Relaxed structures: Ti2CGe

In Ti2CGe, every Ge atom was replaced by Si or Sn. Each began in the structure of Ti2CGe, and the atoms and the lattice relaxed within its symmetry.

Ti2CGe (P63/mmc), relaxed in vdW-DF-cx (VASP):
{"group": "P6_3/mmc", "cell": {"a": 3.07, "c": 12.914}, "sites": [["C", "2a", 0, 0, 0], ["Ge", "2d", "1/3", "2/3", 0.75], ["Ti", "4f", "1/3", "2/3", 0.0894]]}

Ti2CSi (P63/mmc), relaxed in vdW-DF-cx (VASP):
{"group": "P6_3/mmc", "cell": {"a": 3.032, "c": 12.776}, "sites": [["C", "2a", 0, 0, 0], ["Si", "2d", "1/3", "2/3", 0.75], ["Ti", "4f", "1/3", "2/3", 0.092]]}

Ti2CSn (P63/mmc), relaxed in vdW-DF-cx (VASP):
{"group": "P6_3/mmc", "cell": {"a": 3.151, "c": 13.649}, "sites": [["C", "2a", 0, 0, 0], ["Sn", "2d", "1/3", "2/3", 0.75], ["Ti", "4f", "1/3", "2/3", 0.0813]]}

Ti2CSn (P63/mmc), held on the lattice of Ti2CGe, relaxed in r2SCAN (VASP):
{"group": "P6_3/mmc", "cell": {"a": 3.089, "c": 12.897}, "sites": [["C", "2a", 0, 0, 0], ["Sn", "2d", "1/3", "2/3", 0.75], ["Ti", "4f", "1/3", "2/3", 0.0841]]}

Ti2CSn (P63/mmc), held on the lattice of Ti2CGe, relaxed in vdW-DF-cx (VASP):
{"group": "P6_3/mmc", "cell": {"a": 3.07, "c": 12.913}, "sites": [["C", "2a", 0, 0, 0], ["Sn", "2d", "1/3", "2/3", 0.75], ["Ti", "4f", "1/3", "2/3", 0.0842]]}

Ti2CSn (P63/mmc), held on the lattice of Ti2CGe, relaxed in LDA (CP2K):
{"group": "P6_3/mmc", "cell": {"a": 3.032, "c": 12.73}, "sites": [["C", "2a", 0, 0, 0], ["Sn", "2d", "1/3", "2/3", 0.75], ["Ti", "4f", "1/3", "2/3", 0.0844]]}
